Relaxed structures: HfTiSi4

Films of HfTiSi4 with (110) faces were cut to different thicknesses. Each has the bulk's composition, and bare surfaces. Indices refer to the conventional cell of the ordered crystal (F222). The in-plane lattice was held at the bulk's, and all atoms relaxed.

The (110) surface of HfTiSi4 (F222), 8.5 Å film, relaxed in PBEsol (VASP):
24
Lattice="8.6904 0 0 0 4.8522 0 0 0 20.7014" pbc="T T F"
Si 2.392 0.542 6.571
Si 4.263 2.273 6.696
Hf 6.467 3.608 7.09
Ti 0.042 1.235 7.288
Si 2.151 2.502 8.044
Si 4.347 4.821 7.97
Si 6.471 1.211 8.43
Si 8.683 3.659 8.447
Hf 2.148 0.039 9.369
Ti 4.336 2.431 9.384
Si 8.676 1.407 9.901
Si 6.511 3.727 9.863
Si 2.166 2.443 10.839
Si 4.33 4.763 10.801
Hf 6.494 1.279 11.332
Ti 8.681 3.739 11.318
Si 2.126 0.107 12.271
Si 4.338 2.512 12.254
Si 0.002 1.349 12.732
Si 6.497 3.668 12.657
Ti 4.387 0.083 13.413
Hf 2.122 2.562 13.611
Si 8.608 3.897 14.006
Si 6.737 0.776 14.131
